Computed properties of Co2Ag2Ni (I4mm)

Co2Ag2Ni was modelled from Co2Ag2Cu (I4mm; itself made from Ag by substitution) by replacing Cu by Ni.

We optimised the atoms and lattice with plane-wave PBEsol, keeping the symmetry. We then ran the hybrid HSE06 on the result. For comparison we relaxed it with the machine-learned potential PET-OMat-S and r2SCAN.

Computing times, on virtual CPUs of a shared Intel Xeon server
Method | k-points | One run
PBEsol | 13×13×13 | 4.5 min on 1 CPU
r2SCAN | 13×13×13 | 3 min on 1 CPU
HSE06 | 11×11×11 | 2 min on 16 CPUs
HSE03 | 11×11×11 | 2 min on 16 CPUs
PET-OMat-S | n/a | under 1 s on 1 CPU
PBEsol+DMFT (w2dynamics) | 14×14×14 | not given
One run is the wall time to compute the 5-atom cell from scratch, at fixed geometry with those k-points, plus any analysis of its bands, orbitals and charges, which differs between methods. DMFT's k-points and times are for primitive cells, which can have fewer atoms, and one run covers its bands and all the iterations of its loop.

HSE06 tends to make a metal's bands too wide and its moments too large, so a GGA is often nearer to measurement. The density of states is a broadened average over interpolated bands, and can be 20% or more from the value at the Fermi level itself. Bulk Co2Ag2Ni was computed with parallel spins. At its relaxed geometry under PBEsol, the lower of two antiparallel starts ends within 15 meV per magnetic atom, so the true order is left open.

The crystal is tetragonal (I4mm). Its primitive cell in POSCAR format:
Co2Ag2Ni
1.0
0 -2.6784 0
-2.6784 0 0
1.3392 -1.3392 -9.0232
Co Ni Ag
2 1 2
Direct
0.7807 0.2193 0.4386
0.2012 0.7988 0.5975
0.6172 0.3828 0.7656
0.0115 0.9885 0.9769
0.3894 0.6106 0.2213

At 0 K, PET-OMat-S finds no imaginary vibration in a supercell of 80 atoms. In PBEsol it is unstable against its elements.

Formation energy (eV/atom): PBEsol gives 0.188, PET-OMat-S gives 0.175, r2SCAN gives 0.164
Spin moment per atom (μB): PBEsol gives 0.77, HSE06 gives 0.93, r2SCAN gives 0.89
Volume per atom (Å³): PBEsol gives 12.95, PET-OMat-S gives 13.59, r2SCAN gives 13.52
Bulk modulus (GPa): PET-OMat-S gives 131
Density of states at E_F (states/eV per atom): PBEsol gives 0.93, HSE06 gives 0.32, r2SCAN gives 0.70

It has no band gap in PBEsol, and the states at the Fermi level are mainly Co d and Ni d. It has none in HSE06 or HSE03 either. Dynamical mean-field theory (PBEsol+DMFT in w2dynamics; U = 7.3 eV and J = 0.88 eV on Co d; U = 8.5 eV and J = 0.93 eV on Ni d) describes the paramagnet at 600 K. Such results depend on U and J. The paramagnet is a metal whose quasiparticles are damped, so its mass enhancement is rough. It has a mass enhancement of 3.3 and unscreened d moments of up to 1.2 μB.